Relaxed structures: GaP

In GaP, one Ga atom in 16 was replaced by Si, Ge or Pb. All runs used one cell of 32 atoms, in which the atoms and the lattice relaxed.

Ge substituting for Ga in GaP (F-43m), 1 in 16, relaxed in PBE (VASP):
{"group": "I-43m", "cell": {"a": 11.045}, "sites": [["Ga", "6b", 0, 0, 0.5], ["Ga", "24g", 0.0009, 0.2507, 0.7493], ["Ge", "2a", 0, 0, 0], ["P", "8c", 0.1273, 0.1273, 0.1273], ["P", "24g", 0.1248, 0.3752, 0.3752]]}

Pb substituting for Ga in GaP (F-43m), 1 in 16, spin-polarized, relaxed in PBE (VASP):
{"group": "I-43m", "cell": {"a": 11.118}, "sites": [["Ga", "6b", 0, 0, 0.5], ["Ga", "24g", 0.0001, 0.2538, 0.2538], ["P", "8c", 0.1393, 0.1393, 0.1393], ["P", "24g", 0.1231, 0.1231, 0.6254], ["Pb", "2a", 0, 0, 0]]}
